Relaxed structures: MgTe

Biaxial strain was applied to MgTe in the (001) plane. Positive strain is tensile. The atoms and the rest of the lattice relaxed, so that the only stress is the imposed one.

MgTe (F-43m), +0.8% biaxial strain in the (001) plane, relaxed in LDA (GPAW):
{"group": "I-4m2", "cell": {"a": 4.537, "c": 6.292}, "sites": [["Mg", "2a", 0, 0, 0], ["Te", "2d", 0, 0.5, 0.75]]}

MgTe (F-43m), +1.6% biaxial strain in the (001) plane, relaxed in LDA (GPAW):
{"group": "I-4m2", "cell": {"a": 4.573, "c": 6.218}, "sites": [["Mg", "2a", 0, 0, 0], ["Te", "2d", 0, 0.5, 0.75]]}

MgTe (F-43m), +2.4% biaxial strain in the (001) plane, relaxed in r2SCAN (VASP):
{"group": "I-4m2", "cell": {"a": 4.68, "c": 6.243}, "sites": [["Mg", "2a", 0, 0, 0], ["Te", "2d", 0, 0.5, 0.75]]}

MgTe (F-43m), +2.4% biaxial strain in the (001) plane, relaxed in PBEsol (Quantum ESPRESSO):
{"group": "I-4m2", "cell": {"a": 4.662, "c": 6.215}, "sites": [["Mg", "2a", 0, 0, 0], ["Te", "2d", 0, 0.5, 0.75]]}

MgTe (F-43m), +2.4% biaxial strain in the (001) plane, relaxed in LDA (GPAW):
{"group": "I-4m2", "cell": {"a": 4.609, "c": 6.141}, "sites": [["Mg", "2a", 0, 0, 0], ["Te", "2c", 0, 0.5, 0.25]]}

MgTe (F-43m), +2.4% biaxial strain in the (001) plane, other dimensions held, relaxed in r2SCAN (VASP):
{"group": "I-4m2", "cell": {"a": 4.68, "c": 6.463}, "sites": [["Mg", "2a", 0, 0, 0], ["Te", "2d", 0, 0.5, 0.75]]}

MgTe (F-43m), +2.4% biaxial strain in the (001) plane, other dimensions held, relaxed in PBEsol (Quantum ESPRESSO):
{"group": "I-4m2", "cell": {"a": 4.662, "c": 6.439}, "sites": [["Mg", "2a", 0, 0, 0], ["Te", "2d", 0, 0.5, 0.75]]}

MgTe (F-43m), +2.4% biaxial strain in the (001) plane, other dimensions held, relaxed in LDA (GPAW):
{"group": "I-4m2", "cell": {"a": 4.609, "c": 6.365}, "sites": [["Mg", "2a", 0, 0, 0], ["Te", "2c", 0, 0.5, 0.25]]}
